Tetragonal TiNbCo2Si4 from first principles

This crystal was built from TaNbCo2Al4 (P-4m2; itself made from TaNbAl6 by substitution) by replacing Al by Si, then replacing Ta by Ti.

Method
We optimised the atoms and lattice with plane-wave r2SCAN in our DFT code, keeping the symmetry. We then ran the hybrid HSE06 (our DFT code) on the result. For comparison we relaxed it with PBEsol (our DFT code).

Computing times, on virtual CPUs of a shared AMD EPYC server
Method | k-points | One run
r2SCAN (our DFT code) | 11×11×5 | 42 s on 1 CPU
r2SCAN (VASP) | 11×11×5 | not given
PBEsol (our DFT code) | 11×11×5 | 36 s on 1 CPU
SCAN+rVV10 (VASP) | 11×11×5 | not given
r2SCAN (our DFT code, second run) | 11×11×5 | 1.9 min on 1 CPU
HSE06 (our DFT code) | 9×9×4 | 59 s on 4 CPUs
HSEsol (our DFT code) | 9×9×4 | 66 s on 4 CPUs
RPA@r2SCAN (VASP) | n/a | not given
One run is the wall time to compute the 8-atom cell from scratch, at fixed geometry with those k-points, plus any analysis of its bands, orbitals and charges, which differs between methods. The RPA's time for a cell covers about twenty starts of its program, on the primitive cell and several k-meshes, which count as one run.

A machine-learned potential finds that this structure, once disturbed, distorts and gains at least 51 meV per atom. The properties listed below are for a state with no moment on Co. HSE06 tends to make a metal's bands too wide and its moments too large, so a GGA is often nearer to measurement. The density of states is a broadened average over interpolated bands, and can be 20% or more from the value at the Fermi level itself. A review of the runs doubts the density of states, as the average over energy may be far from the value at the Fermi level itself, and can even change the other way.

Structure
The crystal is tetragonal (P-4m2). Its primitive cell in fractional coordinates:
a, b, c = 3.569, 3.569, 8.092 Å; α, β, γ = 90°, 90°, 90°
Si 0.5 0.5 0
Si 0 0 0.5
Si 0 0.5 0.2546
Si 0.5 0 0.7454
Co 0.5 0 0.2824
Co 0 0.5 0.7176
Nb 0 0 0
Ti 0.5 0.5 0.5

Properties
Property | Method and value
Formation energy (eV/atom) | r2SCAN gives −0.319, PBEsol gives −0.486
Volume per atom (Å³) | r2SCAN gives 12.88, PBEsol gives 12.76
Density of states at E_F (states/eV per atom) | r2SCAN gives 0.67, HSE06 gives 0.45, PBEsol gives 0.74
Highest phonon at Γ (cm⁻¹) | PBEsol gives 453

It has no band gap in r2SCAN. It has none in HSE06 or HSEsol either.

Stability
At 0 K, PBEsol finds it unstable, with imaginary vibration at the zone centre (down to 131i cm⁻¹). The RPA's numerical error is about 5 meV per atom in a crystal with a clear gap and 15 in one without, or at times three times that, so it doesn't resolve smaller differences. Its formation energies count from magnetic elements whose own energies can be 0.1 to 0.2 eV per atom off. In RPA@r2SCAN (VASP), at the r2SCAN geometry, this crystal's formation energy from the elements is −0.293 eV/atom.